Relaxed structures: SrCuTeO6

One point defect at a time was put into SrCuTeO6: O vacancy; Te interstitial; H interstitial. The perfect cell has 27 atoms. Its lattice was held, and the atoms relaxed.

A neutral O vacancy in SrCuTeO6 (P312), 27-atom cell, spin-polarized, relaxed in r2SCAN:
26
Lattice="5.0911 0 5.4257 -2.5455 4.409 5.4257 -2.5455 -4.409 5.4257" pbc="T T T"
O -1.062 1.743 3.819
O -0.918 -1.65 3.867
Sr -0.201 0.12 5.465
O 1.185 1.66 6.752
O 1.014 -1.573 6.882
O -1.58 -2.796 6.995
O 3.345 0.027 7.105
O -1.569 2.682 7.108
O -1.869 -0.051 7.216
Te 0.061 -2.759 7.925
Cu 2.616 -1.438 8.144
Te 2.511 1.465 8.05
Cu -0.055 2.848 8.115
Cu -2.59 -1.499 8.203
Te -2.564 1.446 8.238
O 1.488 2.755 9.112
O 1.443 -2.773 9.209
O -1.016 -1.849 9.231
O 1.875 0.061 9.185
O -0.927 1.709 9.256
O -3.077 0.043 9.412
Sr 2.536 4.322 10.812
Sr -0.033 -0.06 10.862
O 1.005 -1.59 12.541
O 1.012 1.583 12.527
O -2.025 -0.017 12.605

A neutral O vacancy in SrCuTeO6 (P312), 27-atom cell, spin-polarized, relaxed in PBEsol:
26
Lattice="5.0975 0 5.3907 -2.5488 4.4146 5.3907 -2.5488 -4.4146 5.3907" pbc="T T T"
O -1.073 1.742 3.817
O -0.928 -1.647 3.861
Sr -0.207 0.126 5.434
O 1.164 1.661 6.705
O 1.016 -1.572 6.817
O -1.588 -2.803 6.943
O 3.341 0.014 7.037
O -1.881 -0.037 7.142
O -1.57 2.702 7.059
Te 0.063 -2.764 7.875
Te 2.519 1.469 7.992
Cu 2.614 -1.441 8.088
Cu -0.052 2.85 8.065
Cu -2.588 -1.501 8.15
Te -2.564 1.451 8.191
O 1.877 0.039 9.121
O 1.485 2.749 9.075
O 1.475 -2.767 9.152
O -1.005 -1.858 9.196
O -0.928 1.723 9.222
O -3.075 0.036 9.367
Sr 2.55 4.328 10.74
Sr -0.028 -0.063 10.79
O 1.004 -1.601 12.428
O 0.999 1.603 12.443
O -2.015 -0.025 12.514

A neutral Te interstitial in SrCuTeO6 (P312), 27-atom cell, spin-polarized, relaxed in r2SCAN:
28
Lattice="5.0911 0 5.4257 -2.5455 4.409 5.4257 -2.5455 -4.409 5.4257" pbc="T T T"
O 1.8 0.128 3.878
O -1.065 1.766 3.874
O -0.813 -1.927 4.095
Sr -0.136 -0.038 5.204
Sr 4.885 -0.096 5.405
O -2.1 -0.082 6.933
O 0.949 1.23 6.986
O -1.706 2.695 7.003
O -1.771 -2.87 7.125
O 0.581 -1.605 7.053
O 3.341 -0.017 7.334
Cu -0.104 2.878 8.035
Te 0.007 -3.075 8.133
Te -2.678 -1.515 8.078
Cu -0.028 -0.109 8.083
Te -2.659 1.537 8.126
Te 2.402 1.36 8.181
Cu 2.513 -1.466 8.314
O -0.959 1.28 9.028
O -1.036 -1.53 9.141
O -3.338 -0.072 9.116
O 1.538 2.768 9.061
O 1.482 -2.791 9.247
O 1.83 0.057 9.427
Sr -0.068 0.094 11.037
O -2.056 0.036 12.332
O 0.848 -1.767 12.42
O 0.886 1.66 12.519

A neutral H interstitial in SrCuTeO6 (P312), 27-atom cell, spin-polarized, relaxed in r2SCAN:
28
Lattice="5.0911 0 5.4257 -2.5455 4.409 5.4257 -2.5455 -4.409 5.4257" pbc="T T T"
O -1.09 -1.657 3.748
O 1.887 0.071 3.935
O -1.113 1.657 3.857
Sr 0.005 -0.042 5.456
Sr 5.009 0.005 5.458
O -1.606 -2.76 7.044
O -2.003 0.056 6.977
O 0.924 -1.73 7.081
O 0.872 1.541 7.126
O -1.643 2.794 7.134
O 3.052 -0.038 7.155
Cu -2.617 -1.464 8.122
Cu 2.452 -1.543 8.124
Te -2.628 1.458 8.123
Te 2.476 1.521 8.13
Te -0.105 -2.949 8.197
Cu -0.112 2.929 8.203
O 1.561 -2.78 9.182
O -0.994 -1.637 9.233
O -3.224 0.047 9.241
O 1.49 2.791 9.198
O -1.075 1.707 9.256
O 1.773 0.068 9.418
H 2.346 0.071 10.205
Sr -0.314 -0.015 10.914
O 0.861 -1.704 12.413
O 0.955 1.654 12.378
O -2.05 -0.051 12.572
